Computed properties of Pt3AuPd2Cu6 (I4mm)

Pt3AuPd2Cu6 was derived from Pt2PdCu3 (P4/mmm) by replacing 25% of the Pt by Au in an ordered pattern.

How was it computed?
We optimised the atoms and lattice with plane-wave r2SCAN in VASP, keeping the symmetry. For comparison we relaxed it with PBEsol (VASP) and the machine-learned potential PET-OMat-S.

Computing times, on virtual CPUs of a shared Intel Xeon server
Method | k-points | One run
r2SCAN (VASP) | 8×8×8 | 3.9 min on 12 CPUs
PBEsol (VASP) | 8×8×8 | 2.8 min on 4 CPUs
PET-OMat-S | n/a | under 1 s on 1 CPU
One run is the wall time to compute the 12-atom cell from scratch, at fixed geometry with those k-points, plus any analysis of its bands, orbitals and charges, which differs between methods.

The density of states is a broadened average over interpolated bands, and can be 20% or more from the value at the Fermi level itself.

What does the calculation predict?
Formation energy (eV/atom): r2SCAN gives −0.137, PBEsol gives −0.111, PET-OMat-S gives −0.124
Volume per atom (Å³): r2SCAN gives 13.59, PBEsol gives 13.32, PET-OMat-S gives 13.90
Bulk modulus (GPa): PET-OMat-S gives 168
Density of states within 0.4 eV of E_F (states/eV per atom): r2SCAN gives 0.71, PBEsol gives 0.81

It has no band gap in r2SCAN, and the states at the Fermi level are mainly Cu d, Pt d and Pd d.

What is known of its stability?
At 0 K, PET-OMat-S finds a vibration that is very soft or unstable. Its r2SCAN energy of mixing from Pt2PdCu3 and Au2PdCu3 in the P4/mmm structure is −6 meV/atom.

Where are the atoms?
Tetragonal, I4mm (No. 107), with a = 3.966 Å, c = 20.730 Å
Cu 4b (0, 1/2, 0.2516), 4b (0, 1/2, 0.0813), 4b (0, 1/2, 0.4172)
Pd 2a (0, 0, 0.9992), 2a (0, 0, 0.4995)
Au 2a (0, 0, 0.1660)
Pt 2a (0, 0, 0.6657), 2a (0, 0, 0.3350), 2a (0, 0, 0.8346)